Crystal record: Ca5Cr2Hg (Ibam)

The starting structure is that of Ca5Cu2Cd (I4/mcm), with Cu replaced by Cr, and Cd replaced by Hg.

VASP relaxed the atoms and the lattice in PBE, with PBE PAW potentials (Ca_pv, Cr_pv, Hg), a 520 eV cutoff, Gaussian smearing of 0.1 eV and 5×5×5 k-points along the computed cell's own vectors. The spins are collinear and spin–orbit coupling is left out, so no moment has an orbital part. An atom's moment is the part within a sphere round it, so the atoms' moments needn't add up to the cell's. In a test, such moments on V to Ni lay typically 0.2 to 0.4 μB from measured ordered moments. In a test, a search of spin orders like the one below ended with antiparallel spins for three in four known antiferromagnets, and with parallel ones for seven in eight ferromagnets.

Computing times, on virtual CPUs of a shared server
Method | k-points | Work | Runs | Total CPU time
PBE (VASP) | 5×5×5 | 1 cell of 16 atoms, relaxed | 11 | 20 h
A total includes any relaxation, mostly from another method's geometry, and further runs for band edges, spin states, other properties or references, whose cells and meshes can differ.

The PBE formation energy is against the pure elements, each relaxed by the same method, and has no fitted corrections. In a test on known compounds, such values lay typically 0.05 eV per atom from measured enthalpies, and over 0.18 in one case of ten.

Property | Method and value
Net spin moment of the 16-atom cell | PBE gives 0.00 μB
Formation energy | PBE gives 0.139 eV/atom
Volume | PBE gives 31.06 Å³ per atom

In PBE the state given has antiparallel spins that cancel, and no gap or one of under 0.1 eV. Its spins started with sizes of 3 μB on Cr. The crystal was first relaxed from a start with parallel spins, and two other patterns of signs were then tried at that geometry. The lower lay 182 meV per atom of Cr below the first state, so it was relaxed in its turn and is the one given. The first had parallel spins, with a net moment of 17.91 μB for this cell. An order that wasn't tried may lie lower. The relaxation kept the symmetry of the atoms and their starting spins. Any distortions of under 0.02 Å were then averaged out. The crystal started in the space group I4/mcm and ended in Ibam. That change may belong to this one state at 0 K, and need not be seen in a sample.

As the formation energy is positive, the crystal is unstable against its elements in this method.

The crystal is orthorhombic (Ibam). Its 16-atom cell in fractional coordinates:
a, b, c = 9.644, 9.644, 9.644 Å; α, β, γ = 131.59°, 130.79°, 71.51°
Ca 0.0251 0.5251 0.8446
Ca 0.6804 0.1805 0.1554
Ca 0.5251 0.6805 0.5
Ca 0.1804 0.0251 0.5
Ca 0.9749 0.4749 0.1554
Ca 0.3196 0.8195 0.8446
Ca 0.4749 0.3195 0.5
Ca 0.8196 0.9749 0.5
Ca 0 0 0
Ca 0.5 0.5 0
Cr 0.1047 0.4008 0.5055
Cr 0.8953 0.5992 0.4945
Cr 0.6047 0.0992 0.7039
Cr 0.3953 0.9008 0.2961
Hg 0.75 0.75 0
Hg 0.25 0.25 0

Spin moments in μB, in the same order of atoms:
PBE: 0.00 0.00 0.00 0.00 0.00 0.00 0.00 0.00 0.00 0.00 3.53 −3.54 3.53 −3.54 0.00 0.00